Computed properties of Hf4Fe4Ir2Rh2AlIn3 (Fmm2)

Hf4Fe4Ir2Rh2AlIn3 was built from Hf2Fe2IrRhAl2 (P-4m2) by replacing 75% of the Al by In in an ordered pattern.

Structure relaxed by r2SCAN in our DFT code. Also run on that structure: TPSS (VASP). Relaxed separately: PBEsol (our DFT code) and the machine-learned potential PET-OMat-S.

Computing times, on virtual CPUs of a shared AMD EPYC server
Method | k-points | One run
r2SCAN (our DFT code) | 5×5×5 | 2.7 min on 1 CPU
r2SCAN (VASP) | 5×5×5 | not given
PBEsol (our DFT code) | 5×5×5 | 1.9 min on 1 CPU
TPSS (VASP) | 5×5×5 | not given
HSE06 (our DFT code) | 5×5×5 | 95 s on 12 CPUs
HSE12 (our DFT code) | 5×5×5 | 1.7 min on 12 CPUs
PET-OMat-S | n/a | under 1 s on 1 CPU
One run is the wall time to compute the 16-atom cell from scratch, at fixed geometry with those k-points, plus any analysis of its bands, orbitals and charges, which differs between methods.

The properties listed below are for a state with no moment on Fe. The density of states is a broadened average over interpolated bands, and can be 20% or more from the value at the Fermi level itself.

Property | r2SCAN | PBEsol | PET-OMat-S | TPSS
Formation energy (eV/atom) | −0.447 | −0.498 | −0.477 | n/a
Volume per atom (Å³) | 15.49 | 15.24 | 15.78 | n/a
Bulk modulus (GPa) | n/a | n/a | 170 | n/a
Density of states within 0.4 eV of E_F (states/eV per atom) | 0.28 | 0.40 | n/a | 0.33

It has no band gap in r2SCAN, and the states at the Fermi level are mainly Fe d.

At 0 K, PET-OMat-S finds no imaginary vibration in a supercell of 64 atoms.

{"space_group": "Fmm2 (No. 42)", "abc_angstrom": [8.876, 8.894, 12.562], "angles": [90, 90, 90], "sites": [["In", "8b", 0.25, 0.25, 0.3736], ["In", "4a", 0, 0, 0.1266], ["Al", "4a", 0, 0, 0.6254], ["Fe", "8d", 0.2572, 0, 0.2476], ["Fe", "8c", 0, 0.2567, 0.0025], ["Rh", "8c", 0, 0.258, 0.2469], ["Hf", "8b", 0.25, 0.25, 0.1251], ["Hf", "4a", 0, 0, 0.8769], ["Hf", "4a", 0, 0, 0.3734], ["Ir", "8d", 0.2579, 0, 0.0032]]}